Relaxed structures: AlBN2

In AlBN2, one B atom in 9 was replaced by Si or Ge. All runs used one cell of 36 atoms, in which the atoms and the lattice relaxed.

Si substituting for B in AlBN2 (P3m1), 1 in 9, relaxed in PBEsol (VASP):
{"group": "R3m", "cell": {"a": 8.611, "c": 14.134}, "sites": [["Al", "9b", 0.2171, 0.1086, 0.1697], ["Al", "9b", 0.2209, 0.4418, 0.4994], ["Al", "9b", 0.2219, 0.4438, 0.1673], ["B", "3a", 0, 0, 0.3341], ["B", "3a", 0, 0, 0.6599], ["B", "18c", 0.0093, 0.3389, 0.3273], ["N", "3a", 0, 0, 0.2287], ["N", "3a", 0, 0, 0.553], ["N", "3a", 0, 0, 0.8825], ["N", "9b", 0.2092, 0.4183, 0.6993], ["N", "9b", 0.2217, 0.4433, 0.3644], ["N", "9b", 0.222, 0.444, 0.0343], ["N", "18c", 0.0001, 0.3336, 0.8861], ["Si", "3a", 0, 0, 0.0081]]}

Ge substituting for B in AlBN2 (P3m1), 1 in 9, spin-polarized, relaxed in PBEsol (VASP):
{"group": "R3m", "cell": {"a": 8.733, "c": 14.035}, "sites": [["Al", "9b", 0.2193, 0.4386, 0.8416], ["Al", "9b", 0.2203, 0.1102, 0.4988], ["Al", "9b", 0.2204, 0.4408, 0.4983], ["B", "3a", 0, 0, 0.3301], ["B", "3a", 0, 0, 0.6593], ["B", "18c", 0.0185, 0.3511, 0.3279], ["Ge", "3a", 0, 0, 0.0102], ["N", "3a", 0, 0, 0.2186], ["N", "3a", 0, 0, 0.5522], ["N", "3a", 0, 0, 0.8764], ["N", "9b", 0.1973, 0.3945, 0.7049], ["N", "9b", 0.2174, 0.1087, 0.3657], ["N", "9b", 0.2205, 0.1102, 0.6966], ["N", "18c", 0.0019, 0.3299, 0.5531]]}
